Relaxed structures: TiMoN2

In TiMoN2, every Ti atom was replaced by V, Zr or Hf. Each began in the structure of TiMoN2, and the atoms and the lattice relaxed within its symmetry.

TiMoN2 (P312), relaxed in PBEsol (our DFT code):
{"group": "P312", "cell": {"a": 4.897, "c": 5.544}, "sites": [["Mo", "1a", 0, 0, 0], ["Mo", "1b", 0, 0, 0.5], ["Mo", "1d", "1/3", "2/3", 0.5], ["N", "6l", 0.3368, 0.0021, 0.2473], ["Ti", "1c", "1/3", "2/3", 0], ["Ti", "1e", "2/3", "1/3", 0], ["Ti", "1f", "2/3", "1/3", 0.5]]}

TiMoN2 (P312), relaxed in optB88-vdW (VASP):
{"group": "P312", "cell": {"a": 4.957, "c": 5.585}, "sites": [["Mo", "1a", 0, 0, 0], ["Mo", "1b", 0, 0, 0.5], ["Mo", "1d", "1/3", "2/3", 0.5], ["N", "6l", 0.3372, 0.0023, 0.2469], ["Ti", "1c", "1/3", "2/3", 0], ["Ti", "1e", "2/3", "1/3", 0], ["Ti", "1f", "2/3", "1/3", 0.5]]}

TiMoN2 (P312), relaxed in TPSS (VASP):
{"group": "P312", "cell": {"a": 4.941, "c": 5.604}, "sites": [["Mo", "1a", 0, 0, 0], ["Mo", "1b", 0, 0, 0.5], ["Mo", "1d", "1/3", "2/3", 0.5], ["N", "6l", 0.3379, 0.0025, 0.2469], ["Ti", "1c", "1/3", "2/3", 0], ["Ti", "1e", "2/3", "1/3", 0], ["Ti", "1f", "2/3", "1/3", 0.5]]}

TiMoN2 (P312), relaxed in r2SCAN-L (VASP):
{"group": "P312", "cell": {"a": 4.957, "c": 5.574}, "sites": [["Mo", "1a", 0, 0, 0], ["Mo", "1b", 0, 0, 0.5], ["Mo", "1d", "1/3", "2/3", 0.5], ["N", "6l", 0.339, 0.003, 0.2461], ["Ti", "1c", "1/3", "2/3", 0], ["Ti", "1e", "2/3", "1/3", 0], ["Ti", "1f", "2/3", "1/3", 0.5]]}

TiMoN2 (P312), relaxed in HSE06 (our DFT code):
{"group": "P312", "cell": {"a": 4.903, "c": 5.53}, "sites": [["Mo", "1a", 0, 0, 0], ["Mo", "1b", 0, 0, 0.5], ["Mo", "1d", "1/3", "2/3", 0.5], ["N", "6l", 0.3384, 0.0028, 0.2465], ["Ti", "1c", "1/3", "2/3", 0], ["Ti", "1e", "2/3", "1/3", 0], ["Ti", "1f", "2/3", "1/3", 0.5]]}

VMoN2 (P312), relaxed in PBEsol (our DFT code):
{"group": "P312", "cell": {"a": 4.813, "c": 5.453}, "sites": [["Mo", "1a", 0, 0, 0], ["Mo", "1b", 0, 0, 0.5], ["Mo", "1d", "1/3", "2/3", 0.5], ["N", "6l", 0.345, 0.0055, 0.2449], ["V", "1c", "1/3", "2/3", 0], ["V", "1e", "2/3", "1/3", 0], ["V", "1f", "2/3", "1/3", 0.5]]}

VMoN2 (P312), relaxed in optB88-vdW (VASP):
{"group": "P312", "cell": {"a": 4.875, "c": 5.5}, "sites": [["Mo", "1a", 0, 0, 0], ["Mo", "1b", 0, 0, 0.5], ["Mo", "1d", "1/3", "2/3", 0.5], ["N", "6l", 0.3443, 0.0051, 0.2449], ["V", "1c", "1/3", "2/3", 0], ["V", "1e", "2/3", "1/3", 0], ["V", "1f", "2/3", "1/3", 0.5]]}

VMoN2 (P312), relaxed in TPSS (VASP):
{"group": "P312", "cell": {"a": 4.855, "c": 5.515}, "sites": [["Mo", "1a", 0, 0, 0], ["Mo", "1b", 0, 0, 0.5], ["Mo", "1d", "1/3", "2/3", 0.5], ["N", "6l", 0.3457, 0.0057, 0.2447], ["V", "1c", "1/3", "2/3", 0], ["V", "1e", "2/3", "1/3", 0], ["V", "1f", "2/3", "1/3", 0.5]]}

VMoN2 (P312), relaxed in r2SCAN-L (VASP):
{"group": "P312", "cell": {"a": 4.87, "c": 5.492}, "sites": [["Mo", "1a", 0, 0, 0], ["Mo", "1b", 0, 0, 0.5], ["Mo", "1d", "1/3", "2/3", 0.5], ["N", "6l", 0.3463, 0.0058, 0.244], ["V", "1c", "1/3", "2/3", 0], ["V", "1e", "2/3", "1/3", 0], ["V", "1f", "2/3", "1/3", 0.5]]}

VMoN2 (P312), relaxed in HSE06 (our DFT code):
{"group": "P312", "cell": {"a": 4.807, "c": 5.441}, "sites": [["Mo", "1a", 0, 0, 0], ["Mo", "1b", 0, 0, 0.5], ["Mo", "1d", "1/3", "2/3", 0.5], ["N", "6l", 0.3462, 0.0058, 0.2445], ["V", "1c", "1/3", "2/3", 0], ["V", "1e", "2/3", "1/3", 0], ["V", "1f", "2/3", "1/3", 0.5]]}

ZrMoN2 (P312), relaxed in PBEsol (our DFT code):
{"group": "P312", "cell": {"a": 5.099, "c": 5.782}, "sites": [["Mo", "1a", 0, 0, 0], ["Mo", "1b", 0, 0, 0.5], ["Mo", "1d", "1/3", "2/3", 0.5], ["N", "6l", 0.0041, 0.3246, 0.2545], ["Zr", "1c", "1/3", "2/3", 0], ["Zr", "1e", "2/3", "1/3", 0], ["Zr", "1f", "2/3", "1/3", 0.5]]}

ZrMoN2 (P312), relaxed in optB88-vdW (VASP):
{"group": "P312", "cell": {"a": 5.16, "c": 5.832}, "sites": [["Mo", "1a", 0, 0, 0], ["Mo", "1b", 0, 0, 0.5], ["Mo", "1d", "1/3", "2/3", 0.5], ["N", "6l", 0.0031, 0.3255, 0.2541], ["Zr", "1c", "1/3", "2/3", 0], ["Zr", "1e", "2/3", "1/3", 0], ["Zr", "1f", "2/3", "1/3", 0.5]]}

ZrMoN2 (P312), relaxed in TPSS (VASP):
{"group": "P312", "cell": {"a": 5.142, "c": 5.845}, "sites": [["Mo", "1a", 0, 0, 0], ["Mo", "1b", 0, 0, 0.5], ["Mo", "1d", "1/3", "2/3", 0.5], ["N", "6l", 0.0032, 0.3258, 0.2539], ["Zr", "1c", "1/3", "2/3", 0], ["Zr", "1e", "2/3", "1/3", 0], ["Zr", "1f", "2/3", "1/3", 0.5]]}

ZrMoN2 (P312), relaxed in r2SCAN-L (VASP):
{"group": "P312", "cell": {"a": 5.159, "c": 5.826}, "sites": [["Mo", "1a", 0, 0, 0], ["Mo", "1b", 0, 0, 0.5], ["Mo", "1d", "1/3", "2/3", 0.5], ["N", "6l", 0.0025, 0.3262, 0.2539], ["Zr", "1c", "1/3", "2/3", 0], ["Zr", "1e", "2/3", "1/3", 0], ["Zr", "1f", "2/3", "1/3", 0.5]]}

ZrMoN2 (P312), relaxed in HSE06 (our DFT code):
{"group": "P312", "cell": {"a": 5.11, "c": 5.773}, "sites": [["Mo", "1a", 0, 0, 0], ["Mo", "1b", 0, 0, 0.5], ["Mo", "1d", "1/3", "2/3", 0.5], ["N", "6l", 0.0024, 0.3251, 0.2542], ["Zr", "1c", "1/3", "2/3", 0], ["Zr", "1e", "2/3", "1/3", 0], ["Zr", "1f", "2/3", "1/3", 0.5]]}

HfMoN2 (P312), relaxed in optB88-vdW (VASP):
{"group": "P312", "cell": {"a": 5.127, "c": 5.802}, "sites": [["Hf", "1c", "1/3", "2/3", 0], ["Hf", "1e", "2/3", "1/3", 0], ["Hf", "1f", "2/3", "1/3", 0.5], ["Mo", "1a", 0, 0, 0], ["Mo", "1b", 0, 0, 0.5], ["Mo", "1d", "1/3", "2/3", 0.5], ["N", "6l", 0.0002, 0.3298, 0.2518]]}

HfMoN2 (P312), relaxed in TPSS (VASP):
{"group": "P312", "cell": {"a": 5.107, "c": 5.814}, "sites": [["Hf", "1c", "1/3", "2/3", 0], ["Hf", "1e", "2/3", "1/3", 0], ["Hf", "1f", "2/3", "1/3", 0.5], ["Mo", "1a", 0, 0, 0], ["Mo", "1b", 0, 0, 0.5], ["Mo", "1d", "1/3", "2/3", 0.5], ["N", "6l", 0.0003, 0.3298, 0.2517]]}

HfMoN2 (P312), relaxed in r2SCAN-L (VASP):
{"group": "P312", "cell": {"a": 5.125, "c": 5.791}, "sites": [["Hf", "1c", "1/3", "2/3", 0], ["Hf", "1e", "2/3", "1/3", 0], ["Hf", "1f", "2/3", "1/3", 0.5], ["Mo", "1a", 0, 0, 0], ["Mo", "1b", 0, 0, 0.5], ["Mo", "1d", "1/3", "2/3", 0.5], ["N", "6l", 0.3319, 0.0006, 0.2512]]}

ZrMoN2 (P312), held on the lattice of TiMoN2, relaxed in r2SCAN (our DFT code):
{"group": "P312", "cell": {"a": 4.943, "c": 5.553}, "sites": [["Mo", "1a", 0, 0, 0], ["Mo", "1b", 0, 0, 0.5], ["Mo", "1d", "1/3", "2/3", 0.5], ["N", "6l", 0.004, 0.325, 0.254], ["Zr", "1c", "1/3", "2/3", 0], ["Zr", "1e", "2/3", "1/3", 0], ["Zr", "1f", "2/3", "1/3", 0.5]]}

ZrMoN2 (P312), held on the lattice of TiMoN2, relaxed in PBEsol (our DFT code):
{"group": "P312", "cell": {"a": 4.897, "c": 5.544}, "sites": [["Mo", "1a", 0, 0, 0], ["Mo", "1b", 0, 0, 0.5], ["Mo", "1d", "1/3", "2/3", 0.5], ["N", "6l", 0.0051, 0.3245, 0.2543], ["Zr", "1c", "1/3", "2/3", 0], ["Zr", "1e", "2/3", "1/3", 0], ["Zr", "1f", "2/3", "1/3", 0.5]]}

ZrMoN2 (P312), held on the lattice of TiMoN2, relaxed in optB88-vdW (VASP):
{"group": "P312", "cell": {"a": 4.957, "c": 5.585}, "sites": [["Mo", "1a", 0, 0, 0], ["Mo", "1b", 0, 0, 0.5], ["Mo", "1d", "1/3", "2/3", 0.5], ["N", "6l", 0.0043, 0.325, 0.2541], ["Zr", "1c", "1/3", "2/3", 0], ["Zr", "1e", "2/3", "1/3", 0], ["Zr", "1f", "2/3", "1/3", 0.5]]}

ZrMoN2 (P312), held on the lattice of TiMoN2, relaxed in TPSS (VASP):
{"group": "P312", "cell": {"a": 4.941, "c": 5.603}, "sites": [["Mo", "1a", 0, 0, 0], ["Mo", "1b", 0, 0, 0.5], ["Mo", "1d", "1/3", "2/3", 0.5], ["N", "6l", 0.0042, 0.3254, 0.2538], ["Zr", "1c", "1/3", "2/3", 0], ["Zr", "1e", "2/3", "1/3", 0], ["Zr", "1f", "2/3", "1/3", 0.5]]}

ZrMoN2 (P312), held on the lattice of TiMoN2, relaxed in r2SCAN-L (VASP):
{"group": "P312", "cell": {"a": 4.957, "c": 5.574}, "sites": [["Mo", "1a", 0, 0, 0], ["Mo", "1b", 0, 0, 0.5], ["Mo", "1d", "1/3", "2/3", 0.5], ["N", "6l", 0.0038, 0.3255, 0.2538], ["Zr", "1c", "1/3", "2/3", 0], ["Zr", "1e", "2/3", "1/3", 0], ["Zr", "1f", "2/3", "1/3", 0.5]]}

ZrMoN2 (P312), held on the lattice of TiMoN2, relaxed in HSE06 (our DFT code):
{"group": "P312", "cell": {"a": 4.903, "c": 5.53}, "sites": [["Mo", "1a", 0, 0, 0], ["Mo", "1b", 0, 0, 0.5], ["Mo", "1d", "1/3", "2/3", 0.5], ["N", "6l", 0.0038, 0.3246, 0.2541], ["Zr", "1c", "1/3", "2/3", 0], ["Zr", "1e", "2/3", "1/3", 0], ["Zr", "1f", "2/3", "1/3", 0.5]]}
